Relaxed structures: InGa4AlN6

One point defect at a time was put into InGa4AlN6: In-on-Ga antisite (site 1 of 2); Al-on-Ga antisite (site 2 of 2). The perfect cell has 24 atoms. Its lattice was held, and the atoms relaxed.

A neutral In-on-Ga antisite (site 1 of 2) in InGa4AlN6 (R3), 24-atom cell, relaxed in HSE06 (VASP):
24
Lattice="-2.7965 -4.8436 0 2.7965 -4.8436 0 0 3.2291 10.4508" pbc="T T T"
Ga -0.011 -0.013 0.074
N 0.022 -3.237 1.904
N 0.003 -6.446 2.075
N -0.008 -0.01 2.053
Ga 0.897 -4.826 2.646
Ga -1.824 -3.207 2.583
Ga 0.938 -1.659 2.611
N -1.795 -3.071 4.515
N 1.027 -1.755 4.533
N 0.76 -4.861 4.601
In 0.025 0.006 5.136
Al -0.015 -6.485 5.156
Ga -0.019 -3.202 5.235
N -0.074 -6.587 7.049
N -0.073 -3.107 7.206
N 0.138 0.002 7.235
In 0.92 -4.888 7.813
Ga -1.904 -3.209 7.837
Ga 0.968 -1.597 7.83
N 1.009 -1.456 9.784
N 0.761 1.597 9.794
N -1.759 -0.137 9.932
In -0.007 -3.204 10.422
Al 0.021 -0.001 10.449

A neutral In-on-Ga antisite (site 1 of 2) in InGa4AlN6 (R3), 24-atom cell, relaxed in PBEsol (VASP):
24
Lattice="-2.7965 -4.8437 0 2.7965 -4.8437 0 0 3.2291 10.466" pbc="T T T"
Ga -0.011 -0.015 0.076
N 0.024 -3.238 1.906
N 0.003 -6.446 2.083
N -0.008 -0.011 2.053
Ga -1.822 -3.21 2.586
Ga 0.935 -1.659 2.615
Ga 0.899 -4.824 2.651
N -1.792 -3.072 4.517
N 1.024 -1.756 4.536
N 0.759 -4.857 4.604
In 0.024 0.007 5.148
Al -0.015 -6.485 5.162
Ga -0.02 -3.202 5.244
N -0.076 -6.591 7.056
N -0.075 -3.103 7.212
N 0.141 0.003 7.25
In 0.917 -4.887 7.827
Ga 0.969 -1.6 7.844
Ga -1.902 -3.205 7.852
N 1.012 -1.457 9.794
N 0.76 1.6 9.805
N -1.761 -0.14 9.948
In -0.007 -3.204 10.44
Al 0.023 -0.002 10.464

A neutral In-on-Ga antisite (site 1 of 2) in InGa4AlN6 (R3), 24-atom cell, relaxed in r2SCAN (VASP):
24
Lattice="-2.802 -4.8532 0 2.802 -4.8532 0 0 3.2354 10.4743" pbc="T T T"
Ga -0.011 -0.014 0.078
N 0.023 -3.244 1.903
N 0.003 -6.458 2.079
N -0.008 -0.01 2.061
Ga -1.825 -3.213 2.59
Ga 0.939 -1.664 2.617
Ga 0.898 -4.835 2.653
N -1.797 -3.071 4.525
N 1.034 -1.762 4.542
N 0.756 -4.873 4.612
In 0.025 0.006 5.145
Al -0.015 -6.499 5.168
Ga -0.019 -3.208 5.248
N -0.077 -6.603 7.058
N -0.075 -3.109 7.223
N 0.141 0.004 7.25
In 0.92 -4.898 7.831
Ga 0.971 -1.6 7.849
Ga -1.908 -3.212 7.857
N 1.012 -1.452 9.806
N 0.756 1.598 9.816
N -1.758 -0.142 9.957
In -0.007 -3.211 10.443
Al 0.021 -0.002 10.473

A neutral Al-on-Ga antisite (site 2 of 2) in InGa4AlN6 (R3), 24-atom cell, relaxed in HSE06 (VASP):
24
Lattice="-2.7965 -4.8436 0 2.7965 -4.8436 0 0 3.2291 10.4508" pbc="T T T"
Ga 0 0 0.032
N 0 -3.229 1.879
N 0 0 2.042
N 0 -6.458 2.078
Ga 0.891 -4.819 2.625
Ga -1.822 -3.206 2.625
Ga 0.931 -1.662 2.625
N 0.741 -4.827 4.582
N -1.754 -3.072 4.582
N 1.013 -1.788 4.582
Al 0 -6.458 5.185
In 0 0 5.167
Al 0 -3.229 5.251
N 0 -6.458 7.108
N 0 -3.229 7.197
N 0 0 7.285
Ga 0.929 -4.879 7.825
Ga -1.893 -3.209 7.825
Ga 0.964 -1.599 7.825
N 1 -1.465 9.781
N -1.769 -0.133 9.781
N 0.769 1.598 9.781
In 0 -3.229 10.409
Al 0 0 10.403

A neutral Al-on-Ga antisite (site 2 of 2) in InGa4AlN6 (R3), 24-atom cell, relaxed in PBEsol (VASP):
24
Lattice="-2.7965 -4.8437 0 2.7965 -4.8437 0 0 3.2291 10.466" pbc="T T T"
Ga 0 0 0.035
N 0 -3.229 1.881
N 0 0 2.041
N 0 -6.458 2.085
Ga 0.894 -4.817 2.629
Ga -1.823 -3.209 2.629
Ga 0.928 -1.661 2.629
N 0.743 -4.827 4.584
N -1.755 -3.074 4.584
N 1.012 -1.787 4.584
Al 0 -6.458 5.19
In 0 0 5.18
Al 0 -3.229 5.259
N 0 -6.458 7.117
N 0 -3.229 7.207
N 0 0 7.302
Ga 0.926 -4.878 7.838
Ga -1.891 -3.206 7.838
Ga 0.965 -1.603 7.838
N 1.003 -1.465 9.792
N -1.771 -0.136 9.792
N 0.768 1.601 9.792
In 0 -3.229 10.427
Al 0 0 10.419

A neutral Al-on-Ga antisite (site 2 of 2) in InGa4AlN6 (R3), 24-atom cell, relaxed in r2SCAN (VASP):
24
Lattice="-2.802 -4.8532 0 2.802 -4.8532 0 0 3.2354 10.4743" pbc="T T T"
Ga 0 0 0.033
N 0 -3.235 1.878
N 0 0 2.048
N 0 -6.471 2.084
Ga 0.892 -4.827 2.633
Ga -1.825 -3.212 2.633
Ga 0.933 -1.667 2.633
N 0.735 -4.836 4.595
N -1.754 -3.072 4.595
N 1.019 -1.798 4.595
Al 0 -6.471 5.197
In 0 0 5.175
Al 0 -3.235 5.263
N 0 -6.471 7.119
N 0 -3.235 7.209
N 0 0 7.301
Ga 0.93 -4.889 7.843
Ga -1.897 -3.214 7.843
Ga 0.967 -1.603 7.843
N 1.002 -1.462 9.803
N -1.767 -0.137 9.803
N 0.765 1.599 9.803
In 0 -3.235 10.43
Al 0 0 10.427
